Relaxed structures: TaNbMo4P6

In TaNbMo4P6, one P atom in 12 (site 2 of 3) was replaced by S, As or Sb. All runs used one cell of 24 atoms, in which the atoms and the lattice relaxed.

S substituting for P (site 2 of 3) in TaNbMo4P6 (Cm), 1 in 12, relaxed in r2SCAN:
24
Lattice="-6.4451 0.0022 -0.0001 -3.2236 2.8324 -4.897 -3.2198 -8.4893 -4.8979" pbc="T T T"
Mo -6.444 -5.663 -9.78
Nb -6.44 -2.821 -8.156
P -11.272 -4.728 -8.147
P -8.054 -4.719 -8.147
P -8.092 -7.524 -6.532
P -4.79 -7.527 -6.534
Mo -6.441 -5.66 -6.529
Mo -9.664 -5.642 -6.531
P -8.095 -1.869 -6.526
S -4.826 -1.876 -6.523
Mo -6.448 0 -6.531
Ta -6.442 -8.479 -4.908
P -8.05 -4.719 -4.919
P -4.831 -4.733 -4.913
Ta -6.44 -2.824 -4.898
Mo -3.216 -2.843 -4.874
P -8.057 0.942 -4.92
P -4.834 0.946 -4.912
Mo -6.441 -5.67 -3.284
P -8.05 -1.888 -3.252
Mo -6.443 -0.003 -3.285
Nb -3.223 0.008 -3.262
P -4.839 -1.89 -3.237
Mo -6.448 -2.821 -1.634

S substituting for P (site 2 of 3) in TaNbMo4P6 (Cm), 1 in 12, relaxed in PBEsol:
24
Lattice="-6.43 0.0021 -0.0002 -3.216 2.8044 -4.8489 -3.2123 -8.4056 -4.8499" pbc="T T T"
P -11.249 -4.681 -8.067
P -8.034 -4.67 -8.066
Nb -6.422 -2.79 -8.072
P -8.073 -7.451 -6.469
P -4.779 -7.453 -6.47
Mo -9.642 -5.587 -6.467
Mo -6.426 -5.606 -6.465
P -8.075 -1.85 -6.464
S -4.811 -1.857 -6.461
Mo -6.429 -0.005 -6.466
Ta -6.427 -8.396 -4.859
P -8.033 -4.672 -4.872
P -4.82 -4.688 -4.862
Ta -6.421 -2.793 -4.855
P -8.039 0.93 -4.871
P -4.822 0.936 -4.862
Mo -3.213 -2.811 -4.834
Mo -3.217 2.798 -4.836
Mo -6.429 -0.004 -3.251
Mo -6.43 -5.611 -3.244
P -8.034 -1.868 -3.222
P -4.824 -1.872 -3.203
Nb -3.215 0.008 -3.229
Mo -6.436 -2.798 -1.618

As substituting for P (site 2 of 3) in TaNbMo4P6 (Cm), 1 in 12, relaxed in r2SCAN:
24
Lattice="-6.4699 -0.0009 0.0004 -3.2343 2.8394 -4.9139 -3.2358 -8.5111 -4.9118" pbc="T T T"
P -8.09 -4.753 -8.177
P -11.32 -4.74 -8.178
P -8.128 -7.546 -6.553
P -4.813 -7.546 -6.553
Mo -9.706 -5.663 -6.556
Mo -6.469 -5.68 -6.553
P -8.131 -1.877 -6.545
As -4.802 -1.878 -6.547
Ta -6.471 -8.499 -4.923
P -8.088 -4.758 -4.933
P -4.854 -4.736 -4.941
Ta -6.495 -2.852 -4.88
P -4.856 0.949 -4.929
P -8.083 0.953 -4.916
Mo -3.234 2.832 -4.901
Mo -3.212 -2.874 -4.844
Mo -6.448 -5.713 -3.341
Nb -3.258 -5.689 -3.299
P -4.855 -1.889 -3.262
Mo -6.469 -0.006 -3.291
Nb -3.236 0.011 -3.273
P -8.085 -1.886 -3.239
Mo -6.446 -2.776 -1.633
Mo -3.261 -2.804 -1.634

As substituting for P (site 2 of 3) in TaNbMo4P6 (Cm), 1 in 12, relaxed in PBEsol:
24
Lattice="-6.4588 -0.0007 0.0004 -3.2288 2.8114 -4.8646 -3.2301 -8.4273 -4.8627" pbc="T T T"
P -11.303 -4.692 -8.096
P -8.073 -4.707 -8.094
P -8.114 -7.472 -6.488
P -4.805 -7.472 -6.489
Mo -9.69 -5.607 -6.491
Mo -6.458 -5.625 -6.488
P -8.118 -1.858 -6.481
As -4.794 -1.859 -6.483
Ta -6.459 -8.415 -4.874
P -8.074 -4.714 -4.881
P -4.845 -4.688 -4.891
P -8.07 0.944 -4.865
P -4.847 0.938 -4.88
Mo -3.228 2.803 -4.854
Ta -6.485 -2.823 -4.833
Mo -3.205 -2.846 -4.798
Mo -6.436 -5.657 -3.304
Nb -3.253 -5.633 -3.265
Mo -6.458 -0.005 -3.256
P -8.074 -1.865 -3.204
P -4.844 -1.869 -3.232
Nb -3.231 0.013 -3.24
Mo -3.256 -2.779 -1.617
Mo -6.433 -2.748 -1.616

Sb substituting for P (site 2 of 3) in TaNbMo4P6 (Cm), 1 in 12, relaxed in r2SCAN:
24
Lattice="-6.5094 -0.0045 0.0012 -3.2518 2.8558 -4.9459 -3.2596 -8.5739 -4.9474" pbc="T T T"
P -11.395 -4.793 -8.25
P -8.142 -4.832 -8.243
P -8.183 -7.604 -6.605
P -4.846 -7.601 -6.605
Mo -9.772 -5.712 -6.61
Mo -6.513 -5.733 -6.609
P -8.183 -1.896 -6.579
Sb -4.798 -1.889 -6.592
Ta -6.514 -8.556 -4.967
P -8.142 -4.839 -4.976
P -4.889 -4.773 -4.996
P -4.888 0.969 -4.958
P -8.125 0.981 -4.916
Mo -3.251 2.852 -4.937
Mo -3.202 -2.952 -4.784
Ta -6.578 -2.919 -4.846
Mo -6.459 -5.82 -3.455
Nb -3.32 -5.778 -3.377
P -4.885 -1.89 -3.299
Mo -6.509 -0.005 -3.31
Nb -3.259 0.016 -3.3
P -8.135 -1.876 -3.23
Mo -3.318 -2.754 -1.633
Mo -6.442 -2.692 -1.63

Sb substituting for P (site 2 of 3) in TaNbMo4P6 (Cm), 1 in 12, relaxed in PBEsol:
24
Lattice="-6.5001 -0.004 0.0012 -3.2475 2.827 -4.8931 -3.2543 -8.4884 -4.8958" pbc="T T T"
P -8.127 -4.787 -8.155
P -11.38 -4.742 -8.162
P -8.17 -7.528 -6.537
P -4.839 -7.526 -6.537
Mo -9.758 -5.655 -6.541
Mo -6.502 -5.677 -6.54
P -8.176 -1.878 -6.513
Sb -4.794 -1.868 -6.524
Ta -6.504 -8.471 -4.917
P -8.13 -4.797 -4.92
P -4.88 -4.722 -4.944
P -8.115 0.973 -4.859
P -4.881 0.958 -4.908
Mo -3.246 2.823 -4.888
Ta -6.572 -2.888 -4.798
Mo -3.192 -2.922 -4.737
Mo -6.444 -5.761 -3.413
Nb -3.318 -5.721 -3.337
P -4.876 -1.87 -3.27
Mo -6.499 -0.003 -3.274
Nb -3.256 0.018 -3.265
P -8.126 -1.855 -3.19
Mo -6.428 -2.666 -1.614
Mo -3.319 -2.73 -1.615
